Relaxed structures: LaAlO3

The crystal structure of LaAlO3 at 2 GPa was changed from Imma to Pm-3m, I4/mcm or R-3c. The composition was held, and the atoms and the lattice relaxed at 2 GPa within each structure's symmetry.

LaAlO3 (Pm-3m), at 2 GPa, relaxed in PBEsol (VASP):
{"group": "Pm-3m", "cell": {"a": 3.759}, "sites": [["Al", "1a", 0, 0, 0], ["La", "1b", 0.5, 0.5, 0.5], ["O", "3d", 0, 0, 0.5]]}

LaAlO3 (I4/mcm), at 2 GPa, relaxed in PBEsol (VASP):
{"group": "I4/mcm", "cell": {"a": 5.312, "c": 7.568}, "sites": [["Al", "4c", 0, 0, 0], ["La", "4b", 0, 0.5, 0.25], ["O", "4a", 0, 0, 0.25], ["O", "8h", 0.22, 0.28, 0]]}
